Computed properties of TaMo2ReSe8 (Pmm2)

The starting structure is that of MoSe2 (P6_3/mmc), with 1/4 of the Mo replaced by Ta and 1/4 of the Mo replaced by Re in one ordered arrangement.

The geometry is from r2SCAN+D3(BJ) (our DFT code, 500 eV cutoff) under symmetry constraints. Values from the hybrid HSE06+D3(BJ) (our DFT code) and rVV10 (our DFT code) follow a separate relaxation.

Computing times, on virtual CPUs of a shared AMD EPYC server
Method | k-points | One run
r2SCAN+D3(BJ) (our DFT code) | 10×3×6 | 3.4 min on 1 CPU
rVV10 (our DFT code) | 10×3×6 | 2.5 min on 1 CPU
MS-B86bl (VASP) | 10×3×6 | not given
r2SCAN (VASP) | 10×3×6 | not given
HSE06+D3(BJ) (our DFT code) | 10×3×6 | 1.9 min on 8 CPUs
One run is the wall time to compute the 12-atom cell from scratch, at fixed geometry with those k-points, plus any analysis of its bands, orbitals and charges, which differs between methods.

HSE06+D3(BJ) (our DFT code): In tests on layered crystals, this functional made a layer's own lattice about 1% too small, and put the layers about 3% too close. HSE06+D3(BJ) tends to make a metal's bands too wide and its moments too large, so a GGA is often nearer to measurement. The density of states is a broadened average over interpolated bands, and can be 20% or more from the value at the Fermi level itself.

Orthorhombic, Pmm2 (No. 25), with a = 3.363 Å, b = 12.659 Å, c = 5.784 Å
Se 2h (1/2, 0.3698, 0.671), 2g (0, 0.1256, 0.830), 2g (0, 0.3683, 0.164), 2h (1/2, 0.1300, 0.335)
Mo 1b (0, 1/2, 0.834), 1a (0, 0, 0.173)
Ta 1d (1/2, 1/2, 0.333)
Re 1c (1/2, 0, 0.661)

At 0 K, rVV10 finds no imaginary vibration at the zone centre.

Formation energy (eV/atom): r2SCAN+D3(BJ) gives −0.662, HSE06+D3(BJ) gives −0.675, rVV10 gives −0.503
Volume per atom (Å³): r2SCAN+D3(BJ) gives 20.52, HSE06+D3(BJ) gives 18.73, rVV10 gives 21.42
Bulk modulus (GPa): r2SCAN+D3(BJ) gives 51, rVV10 gives 49
Density of states within 0.4 eV of E_F (states/eV per atom): r2SCAN+D3(BJ) gives 0.40, HSE06+D3(BJ) gives 0.27, rVV10 gives 0.47
Shear modulus (GPa): r2SCAN+D3(BJ) gives 35, rVV10 gives 29

It has no band gap in r2SCAN+D3(BJ). It has none in HSE06+D3(BJ) either.